Relaxed structures: Ti5TaSb2

A uniaxial stress strained Ti5TaSb2 along [001]. Positive strain is tensile. The atoms and the rest of the lattice relaxed, so that the only stress is the imposed one.

Ti5TaSb2 (P-4m2), relaxed in r2SCAN (VASP):
{"group": "P-4m2", "cell": {"a": 5.203, "c": 5.246}, "sites": [["Sb", "2g", 0, 0.5, 0.759], ["Ta", "1d", 0, 0, 0.5], ["Ti", "1a", 0, 0, 0], ["Ti", "4k", 0.2484, 0.5, 0.2601]]}

Ti5TaSb2 (P-4m2), -2% uniaxial strain along [001], relaxed in r2SCAN (VASP):
{"group": "P-4m2", "cell": {"a": 5.233, "c": 5.142}, "sites": [["Sb", "2g", 0, 0.5, 0.7573], ["Ta", "1d", 0, 0, 0.5], ["Ti", "1a", 0, 0, 0], ["Ti", "4k", 0.2511, 0.5, 0.2582]]}

Ti5TaSb2 (P-4m2), -2% uniaxial strain along [001], relaxed in PBEsol (VASP):
{"group": "P-4m2", "cell": {"a": 5.178, "c": 5.098}, "sites": [["Sb", "2g", 0, 0.5, 0.7579], ["Ta", "1d", 0, 0, 0.5], ["Ti", "1a", 0, 0, 0], ["Ti", "4k", 0.2508, 0.5, 0.2582]]}

Ti5TaSb2 (P-4m2), -1% uniaxial strain along [001], relaxed in r2SCAN (VASP):
{"group": "P-4m2", "cell": {"a": 5.218, "c": 5.194}, "sites": [["Sb", "2g", 0, 0.5, 0.7581], ["Ta", "1d", 0, 0, 0.5], ["Ti", "1a", 0, 0, 0], ["Ti", "4k", 0.2497, 0.5, 0.259]]}

Ti5TaSb2 (P-4m2), -1% uniaxial strain along [001], relaxed in PBEsol (VASP):
{"group": "P-4m2", "cell": {"a": 5.164, "c": 5.15}, "sites": [["Sb", "2g", 0, 0.5, 0.7587], ["Ta", "1d", 0, 0, 0.5], ["Ti", "1a", 0, 0, 0], ["Ti", "4k", 0.2494, 0.5, 0.2591]]}

Ti5TaSb2 (P-4m2), +1% uniaxial strain along [001], relaxed in r2SCAN (VASP):
{"group": "P-4m2", "cell": {"a": 5.189, "c": 5.299}, "sites": [["Sb", "2g", 0, 0.5, 0.7598], ["Ta", "1d", 0, 0, 0.5], ["Ti", "1a", 0, 0, 0], ["Ti", "4k", 0.2471, 0.5, 0.2612]]}

Ti5TaSb2 (P-4m2), +1% uniaxial strain along [001], relaxed in PBEsol (VASP):
{"group": "P-4m2", "cell": {"a": 5.135, "c": 5.254}, "sites": [["Sb", "2g", 0, 0.5, 0.7605], ["Ta", "1d", 0, 0, 0.5], ["Ti", "1a", 0, 0, 0], ["Ti", "4k", 0.2466, 0.5, 0.2611]]}

Ti5TaSb2 (P-4m2), +2% uniaxial strain along [001], relaxed in r2SCAN (VASP):
{"group": "P-4m2", "cell": {"a": 5.176, "c": 5.351}, "sites": [["Sb", "2g", 0, 0.5, 0.7607], ["Ta", "1d", 0, 0, 0.5], ["Ti", "1a", 0, 0, 0], ["Ti", "4k", 0.2458, 0.5, 0.2625]]}

Ti5TaSb2 (P-4m2), +2% uniaxial strain along [001], relaxed in PBEsol (VASP):
{"group": "P-4m2", "cell": {"a": 5.122, "c": 5.306}, "sites": [["Sb", "2g", 0, 0.5, 0.7613], ["Ta", "1d", 0, 0, 0.5], ["Ti", "1a", 0, 0, 0], ["Ti", "4k", 0.2453, 0.5, 0.2622]]}

Ti5TaSb2 (P-4m2), +2% uniaxial strain along [001], other dimensions held, relaxed in r2SCAN (VASP):
{"group": "P-4m2", "cell": {"a": 5.203, "c": 5.351}, "sites": [["Sb", "2g", 0, 0.5, 0.7604], ["Ta", "1d", 0, 0, 0.5], ["Ti", "1a", 0, 0, 0], ["Ti", "4k", 0.2463, 0.5, 0.2625]]}

Ti5TaSb2 (P-4m2), +2% uniaxial strain along [001], other dimensions held, relaxed in PBEsol (VASP):
{"group": "P-4m2", "cell": {"a": 5.149, "c": 5.306}, "sites": [["Sb", "2g", 0, 0.5, 0.761], ["Ta", "1d", 0, 0, 0.5], ["Ti", "1a", 0, 0, 0], ["Ti", "4k", 0.2458, 0.5, 0.2622]]}
